Relaxed structures: VW5N6

In VW5N6, one N atom in 24 (site 1 of 3) was replaced by C or O. All runs used one cell of 48 atoms, in which the atoms and the lattice relaxed.

VW5N6 (P-6m2), relaxed in r2SCAN+D3(BJ)-ATM:
{"group": "P-6m2", "cell": {"a": 2.833, "c": 17.048}, "sites": [["N", "2i", "2/3", "1/3", 0.0856], ["N", "2i", "2/3", "1/3", 0.257], ["N", "2i", "2/3", "1/3", 0.4221], ["V", "1b", 0, 0, 0.5], ["W", "1a", 0, 0, 0], ["W", "2g", 0, 0, 0.1703], ["W", "2g", 0, 0, 0.34]]}

C substituting for N (site 1 of 3) in VW5N6 (P-6m2), 1 in 24, relaxed in r2SCAN:
{"group": "P3m1", "cell": {"a": 5.69, "c": 17.007}, "sites": [["C", "1a", 0, 0, 0.9148], ["N", "1a", 0, 0, 0.0851], ["N", "1a", 0, 0, 0.2561], ["N", "1a", 0, 0, 0.4219], ["N", "1a", 0, 0, 0.5787], ["N", "1a", 0, 0, 0.7439], ["N", "3d", 0.0002, 0.5001, 0.422], ["N", "3d", 0.0016, 0.5008, 0.9144], ["N", "3d", 0.5, 0, 0.5785], ["N", "3d", 0.5001, 0.0002, 0.2567], ["N", "3d", 0.5006, 0.0013, 0.7441], ["N", "3d", 0.5008, 0.0017, 0.0842], ["V", "1c", "2/3", "1/3", 0.5002], ["V", "3d", 0.1667, 0.3334, 0.5001], ["W", "1c", "2/3", "1/3", 0.1692], ["W", "1c", "2/3", "1/3", 0.3398], ["W", "1c", "2/3", "1/3", 0.6606], ["W", "1c", "2/3", "1/3", 0.83], ["W", "1c", "2/3", "1/3", 0.9993], ["W", "3d", 0.1645, 0.3289, 0.8308], ["W", "3d", 0.1648, 0.3296, 0.9991], ["W", "3d", 0.1665, 0.3331, 0.6605], ["W", "3d", 0.1668, 0.3335, 0.3398], ["W", "3d", 0.1675, 0.3349, 0.1698]]}

C substituting for N (site 1 of 3) in VW5N6 (P-6m2), 1 in 24, relaxed in PBEsol:
{"group": "P3m1", "cell": {"a": 5.666, "c": 16.933}, "sites": [["C", "1a", 0, 0, 0.9147], ["N", "1a", 0, 0, 0.0847], ["N", "1a", 0, 0, 0.2562], ["N", "1a", 0, 0, 0.4224], ["N", "1a", 0, 0, 0.5783], ["N", "1a", 0, 0, 0.7441], ["N", "3d", 0.0001, 0.5001, 0.4225], ["N", "3d", 0.0013, 0.5007, 0.9145], ["N", "3d", 0.5, 0, 0.578], ["N", "3d", 0.5001, 0.0001, 0.2566], ["N", "3d", 0.5008, 0.0015, 0.7441], ["N", "3d", 0.5009, 0.0018, 0.0843], ["V", "1c", "2/3", "1/3", 0.5001], ["V", "3d", 0.1667, 0.3334, 0.5001], ["W", "1c", "2/3", "1/3", 0.1695], ["W", "1c", "2/3", "1/3", 0.3398], ["W", "1c", "2/3", "1/3", 0.6605], ["W", "1c", "2/3", "1/3", 0.8301], ["W", "1c", "2/3", "1/3", 0.9994], ["W", "3d", 0.1655, 0.331, 0.8307], ["W", "3d", 0.1656, 0.3312, 0.9992], ["W", "3d", 0.1666, 0.3333, 0.6606], ["W", "3d", 0.1667, 0.3334, 0.3398], ["W", "3d", 0.1671, 0.3343, 0.1697]]}

C substituting for N (site 1 of 3) in VW5N6 (P-6m2), 1 in 24, relaxed in r2SCAN+D3(BJ)-ATM:
{"group": "P3m1", "cell": {"a": 5.681, "c": 16.983}, "sites": [["C", "1a", 0, 0, 0.9148], ["N", "1a", 0, 0, 0.0852], ["N", "1a", 0, 0, 0.2561], ["N", "1a", 0, 0, 0.422], ["N", "1a", 0, 0, 0.5786], ["N", "1a", 0, 0, 0.7438], ["N", "3d", 0, 0.5, 0.5784], ["N", "3d", 0.0001, 0.5001, 0.4221], ["N", "3d", 0.0016, 0.5008, 0.9143], ["N", "3d", 0.5001, 0.0002, 0.2568], ["N", "3d", 0.5006, 0.0012, 0.744], ["N", "3d", 0.5008, 0.0016, 0.0842], ["V", "1c", "2/3", "1/3", 0.5002], ["V", "3d", 0.1667, 0.3334, 0.5001], ["W", "1c", "2/3", "1/3", 0.1693], ["W", "1c", "2/3", "1/3", 0.3399], ["W", "1c", "2/3", "1/3", 0.6606], ["W", "1c", "2/3", "1/3", 0.83], ["W", "1c", "2/3", "1/3", 0.9992], ["W", "3d", 0.1643, 0.3287, 0.8308], ["W", "3d", 0.1648, 0.3295, 0.9991], ["W", "3d", 0.1665, 0.333, 0.6605], ["W", "3d", 0.1668, 0.3336, 0.3399], ["W", "3d", 0.1675, 0.3351, 0.1698]]}

O substituting for N (site 1 of 3) in VW5N6 (P-6m2), 1 in 24, relaxed in r2SCAN:
{"group": "P3m1", "cell": {"a": 5.671, "c": 17.228}, "sites": [["N", "1a", 0, 0, 0.0876], ["N", "1a", 0, 0, 0.2572], ["N", "1a", 0, 0, 0.4219], ["N", "1a", 0, 0, 0.5759], ["N", "1a", 0, 0, 0.7367], ["N", "3d", 0.0003, 0.5002, 0.2594], ["N", "3d", 0.002, 0.501, 0.9204], ["N", "3d", 0.5001, 0.0002, 0.4224], ["N", "3d", 0.5001, 0.0003, 0.7385], ["N", "3d", 0.5002, 0.0003, 0.5769], ["N", "3d", 0.5012, 0.0024, 0.0881], ["O", "1a", 0, 0, 0.8921], ["V", "1c", "2/3", "1/3", 0.4994], ["V", "3d", 0.1666, 0.3333, 0.4993], ["W", "1c", "2/3", "1/3", 0.0014], ["W", "1c", "2/3", "1/3", 0.171], ["W", "1c", "2/3", "1/3", 0.3409], ["W", "1c", "2/3", "1/3", 0.658], ["W", "1c", "2/3", "1/3", 0.8347], ["W", "3d", 0.1643, 0.3285, 0.005], ["W", "3d", 0.1675, 0.335, 0.3408], ["W", "3d", 0.1678, 0.3357, 0.6578], ["W", "3d", 0.1722, 0.3444, 0.1727], ["W", "3d", 0.1804, 0.3608, 0.8264]]}

O substituting for N (site 1 of 3) in VW5N6 (P-6m2), 1 in 24, relaxed in PBEsol:
{"group": "P3m1", "cell": {"a": 5.652, "c": 17.1}, "sites": [["N", "1a", 0, 0, 0.085], ["N", "1a", 0, 0, 0.2568], ["N", "1a", 0, 0, 0.4224], ["N", "1a", 0, 0, 0.5761], ["N", "1a", 0, 0, 0.739], ["N", "3d", 0.0001, 0.5, 0.4226], ["N", "3d", 0.001, 0.5005, 0.2583], ["N", "3d", 0.0025, 0.5013, 0.9181], ["N", "3d", 0.5001, 0.0001, 0.5768], ["N", "3d", 0.5007, 0.0014, 0.7408], ["N", "3d", 0.5011, 0.0022, 0.0892], ["O", "1a", 0, 0, 0.894], ["V", "1c", "2/3", "1/3", 0.4993], ["V", "3d", 0.1664, 0.3328, 0.4996], ["W", "1c", "2/3", "1/3", 0], ["W", "1c", "2/3", "1/3", 0.1716], ["W", "1c", "2/3", "1/3", 0.3403], ["W", "1c", "2/3", "1/3", 0.6577], ["W", "1c", "2/3", "1/3", 0.8304], ["W", "3d", 0.1669, 0.3337, 0.3406], ["W", "3d", 0.1674, 0.3347, 0.6587], ["W", "3d", 0.1686, 0.3373, 0.1722], ["W", "3d", 0.1689, 0.3377, 0.0048], ["W", "3d", 0.1774, 0.3548, 0.8272]]}

O substituting for N (site 1 of 3) in VW5N6 (P-6m2), 1 in 24, relaxed in r2SCAN+D3(BJ)-ATM:
{"group": "P3m1", "cell": {"a": 5.661, "c": 17.198}, "sites": [["N", "1a", 0, 0, 0.0876], ["N", "1a", 0, 0, 0.2572], ["N", "1a", 0, 0, 0.422], ["N", "1a", 0, 0, 0.576], ["N", "1a", 0, 0, 0.7372], ["N", "3d", 0.0003, 0.5001, 0.2593], ["N", "3d", 0.0021, 0.5011, 0.92], ["N", "3d", 0.5001, 0.0001, 0.4225], ["N", "3d", 0.5002, 0.0004, 0.5768], ["N", "3d", 0.5002, 0.0004, 0.7388], ["N", "3d", 0.5011, 0.0023, 0.0881], ["O", "1a", 0, 0, 0.8925], ["V", "1c", "2/3", "1/3", 0.4994], ["V", "3d", 0.1666, 0.3332, 0.4993], ["W", "1c", "2/3", "1/3", 0.0012], ["W", "1c", "2/3", "1/3", 0.1711], ["W", "1c", "2/3", "1/3", 0.3409], ["W", "1c", "2/3", "1/3", 0.6579], ["W", "1c", "2/3", "1/3", 0.8339], ["W", "3d", 0.1644, 0.3288, 0.005], ["W", "3d", 0.1674, 0.3348, 0.3408], ["W", "3d", 0.1678, 0.3355, 0.6578], ["W", "3d", 0.1719, 0.3438, 0.1727], ["W", "3d", 0.1798, 0.3597, 0.8264]]}
